Monoclinic Mg6SSe5 from first principles

Mg6SSe5 was derived from Zn6SSe5 (Cm; itself made from ZnSe by substitution) by replacing Zn by Mg.

Method
VASP relaxed the cell in r2SCAN, with PBE PAW potentials (Mg, S, Se), a 450 eV cutoff, Gaussian smearing of 0.02 eV. That geometry also served for GLLB-SC (GPAW). A copy was also relaxed with PBE (VASP) and the machine-learned potential PET-OMat-S.

Computing times, on virtual CPUs of a shared server
Method | k-points | One run
r2SCAN (VASP) | 4×4×4 | not given
r2SCAN (GPAW) | 4×4×4 | 5.5 min on 6 CPUs
PBE (VASP) | 4×4×4 | not given
GLLB-SC (GPAW) | 4×4×4 | 3.1 min on 2 CPUs
HSE06@PBE (GPAW) | 3×3×2 | 2.8 min on 4 CPUs
PET-OMat-S | n/a | under 1 s on 1 CPU
One run is the wall time to compute the 12-atom cell from scratch, at fixed geometry with those k-points, plus any analysis of its bands, orbitals and charges, which differs between methods.

The formation energy's elemental references include the S8 molecule.

Structure
The crystal is monoclinic (Cm). Its primitive cell in POSCAR format:
Mg6SSe5
1.0
3.6069 -6.2494 0.0011
3.6069 6.2494 0.0011
-2.4025 0 6.8017
S Mg Se
1 6 5
Direct
0.4588 0.4588 0.3753
0.6664 0.0006 0.9992
0.1761 0.4977 0.4966
0.0006 0.6664 0.9992
0.4977 0.1761 0.4966
0.3368 0.3368 0.0125
0.8223 0.8223 0.4959
0.2929 0.6224 0.8744
0.7912 0.1256 0.3759
0.6224 0.2929 0.8744
0.1256 0.7912 0.3759
0.9592 0.9592 0.8741

Properties
Property | Method and value
Band gap (eV) | r2SCAN gives 3.39, PBE gives 2.60, GLLB-SC gives 5.14
Formation energy (eV/atom) | r2SCAN gives −1.497, PBE gives −1.279, PET-OMat-S gives −1.276
Volume per atom (Å³) | r2SCAN gives 25.56, PBE gives 26.21, PET-OMat-S gives 26.29
Bulk modulus (GPa) | PET-OMat-S gives 46
Harmonic-mean electron mass (m_e) | r2SCAN gives 0.226, PBE gives 0.203, GLLB-SC gives 0.248

In r2SCAN the gap is direct; the valence edge is mainly Se p; the conduction edge is mainly Se s and Mg s.

Stability
At 0 K, PET-OMat-S finds no imaginary vibration at the zone centre.